Relaxed structures: Pb3ZrTi2O9

Biaxial strain was applied to Pb3ZrTi2O9 in the (010) plane. Positive strain is tensile. Indices refer to the conventional cell of the ordered crystal (Pm). On the tetragonal axes of the simpler crystal in which Ti and Zr aren't told apart, (010) is of the type {100}. The atoms and the rest of the lattice relaxed, so that the only stress is the imposed one.

Pb3ZrTi2O9 (Pm), +1% biaxial strain in the (010) plane, relaxed in PBEsol (Quantum ESPRESSO) (doubtful):
{"group": "Pm", "cell": {"a": 5.846, "b": 3.936, "c": 9.025, "beta": 105.47}, "sites": [["O", "1a", 0.1377, 0, 0.324], ["O", "1a", 0.4982, 0, 0.9948], ["O", "1a", 0.8287, 0, 0.6732], ["O", "1b", 0.1541, 0.5, 0.834], ["O", "1b", 0.3412, 0.5, 0.1576], ["O", "1b", 0.5201, 0.5, 0.5116], ["O", "1b", 0.6608, 0.5, 0.8343], ["O", "1b", 0.8357, 0.5, 0.1659], ["O", "1b", 0.9883, 0.5, 0.5058], ["Pb", "1a", 0.0937, 0, 0.0192], ["Pb", "1a", 0.4246, 0, 0.7133], ["Pb", "1a", 0.7447, 0, 0.3845], ["Ti", "1b", 0.5627, 0.5, 0.027], ["Ti", "1b", 0.8754, 0.5, 0.6908], ["Zr", "1b", 0.2147, 0.5, 0.3543]]}

Pb3ZrTi2O9 (Pm), +2% biaxial strain in the (010) plane, relaxed in PBEsol (Quantum ESPRESSO) (doubtful):
{"group": "Pm", "cell": {"a": 5.904, "b": 3.908, "c": 9.115, "beta": 105.47}, "sites": [["O", "1a", 0.1342, 0, 0.3234], ["O", "1a", 0.4963, 0, 0.9944], ["O", "1a", 0.8255, 0, 0.6719], ["O", "1b", 0.1494, 0.5, 0.833], ["O", "1b", 0.3423, 0.5, 0.1585], ["O", "1b", 0.5179, 0.5, 0.5105], ["O", "1b", 0.6605, 0.5, 0.8348], ["O", "1b", 0.8345, 0.5, 0.1649], ["O", "1b", 0.9887, 0.5, 0.5061], ["Pb", "1a", 0.0976, 0, 0.02], ["Pb", "1a", 0.428, 0, 0.7144], ["Pb", "1a", 0.7477, 0, 0.3856], ["Ti", "1b", 0.5651, 0.5, 0.0279], ["Ti", "1b", 0.876, 0.5, 0.6904], ["Zr", "1b", 0.2169, 0.5, 0.3545]]}

Pb3ZrTi2O9 (Pm), +3% biaxial strain in the (010) plane, relaxed in PBEsol (Quantum ESPRESSO):
{"group": "Pm", "cell": {"a": 5.961, "b": 3.879, "c": 9.204, "beta": 105.47}, "sites": [["O", "1a", 0.1307, 0, 0.3248], ["O", "1a", 0.494, 0, 0.9944], ["O", "1a", 0.8223, 0, 0.6711], ["O", "1b", 0.1448, 0.5, 0.8323], ["O", "1b", 0.3432, 0.5, 0.1595], ["O", "1b", 0.5153, 0.5, 0.5102], ["O", "1b", 0.6601, 0.5, 0.8359], ["O", "1b", 0.833, 0.5, 0.1642], ["O", "1b", 0.9882, 0.5, 0.5066], ["Pb", "1a", 0.1011, 0, 0.0193], ["Pb", "1a", 0.4318, 0, 0.7148], ["Pb", "1a", 0.7513, 0, 0.3857], ["Ti", "1b", 0.5675, 0.5, 0.0282], ["Ti", "1b", 0.877, 0.5, 0.6893], ["Zr", "1b", 0.22, 0.5, 0.354]]}

Pb3ZrTi2O9 (Pm), +3% biaxial strain in the (010) plane, other dimensions held, relaxed in PBEsol (Quantum ESPRESSO):
{"group": "Pm", "cell": {"a": 5.961, "b": 3.965, "c": 9.204, "beta": 105.47}, "sites": [["O", "1a", 0.139, 0, 0.3238], ["O", "1a", 0.4976, 0, 0.9943], ["O", "1a", 0.8222, 0, 0.6702], ["O", "1b", 0.1421, 0.5, 0.8309], ["O", "1b", 0.3421, 0.5, 0.1572], ["O", "1b", 0.5132, 0.5, 0.5068], ["O", "1b", 0.657, 0.5, 0.8336], ["O", "1b", 0.8336, 0.5, 0.1626], ["O", "1b", 0.9866, 0.5, 0.5059], ["Pb", "1a", 0.1073, 0, 0.0239], ["Pb", "1a", 0.4336, 0, 0.7169], ["Pb", "1a", 0.75, 0, 0.3915], ["Ti", "1b", 0.5671, 0.5, 0.0285], ["Ti", "1b", 0.8747, 0.5, 0.6905], ["Zr", "1b", 0.2143, 0.5, 0.3539]]}
